Crystal record: MgZnPt6O8 (Pm-3)

MgZnPt6O8 was derived from CaPt3O4 (Pm-3n) by replacing 50% of the Ca by Sr in an ordered pattern, then replacing Sr by Mg, then replacing Ca by Zn.

Method
Structure relaxed by PBE in the program VASP. Relaxed separately: the machine-learned potential MACE-MPA-0.

Computing times, on virtual CPUs of a shared server
Method | k-points | One run
PBE (VASP) | 5×5×5 | 2.3 min on 1 CPU
TPSS (VASP) | 5×5×5 | 6.3 min on 2 CPUs
MACE-MPA-0 | n/a | 1 s on 1 CPU
One run is the wall time to compute the 16-atom cell from scratch, at fixed geometry with those k-points, plus any analysis of its bands, orbitals and charges, which differs between methods.

The density of states is a broadened average over interpolated bands, and can be 20% or more from the value at the Fermi level itself. In a related crystal, the density of states within 0.4 eV of E_F still moved on a denser k-mesh.

Properties
Property | Method and value
Formation energy (eV/atom) | PBE gives −0.619, MACE-MPA-0 gives −0.764
Volume per atom (Å³) | PBE gives 12.06, MACE-MPA-0 gives 12.12
Bulk modulus (GPa) | MACE-MPA-0 gives 194
Density of states within 0.4 eV of E_F (states/eV per atom) | PBE gives 0.31

It has no band gap in PBE, and the states at the Fermi level are mainly Pt d and Zn s. Local-orbital LDA in the program SIESTA disagrees on the formation energy, giving −1.025 eV/atom.

Stability
At 0 K, MACE-MPA-0 finds no imaginary vibration at the zone centre.

Structure
data_MgZnPt6O8
_symmetry_space_group_name_H-M 'Pm-3'
_symmetry_Int_Tables_number 200
_cell_length_a 5.779
_cell_length_b 5.779
_cell_length_c 5.779
_cell_angle_alpha 90
_cell_angle_beta 90
_cell_angle_gamma 90
loop_
_atom_site_label
_atom_site_fract_x
_atom_site_fract_y
_atom_site_fract_z
O1 0.2291 0.2291 0.2291
Mg1 0 0 0
Zn1 0.5 0.5 0.5
Pt1 0 0.5 0.2496